Relaxed structures: HfTi2MoN4

In HfTi2MoN4, every Hf atom was replaced by Zr or Nb. Each began in the structure of HfTi2MoN4, and the atoms and the lattice relaxed within its symmetry.

NbTi2MoN4 (P4/mmm), held on the lattice of HfTi2MoN4, relaxed in PBEsol (Quantum ESPRESSO):
{"group": "P4/mmm", "cell": {"a": 3.054, "c": 8.631}, "sites": [["Mo", "1b", 0, 0, 0.5], ["N", "1c", 0.5, 0.5, 0], ["N", "1d", 0.5, 0.5, 0.5], ["N", "2g", 0, 0, 0.2507], ["Nb", "1a", 0, 0, 0], ["Ti", "2h", 0.5, 0.5, 0.2572]]}
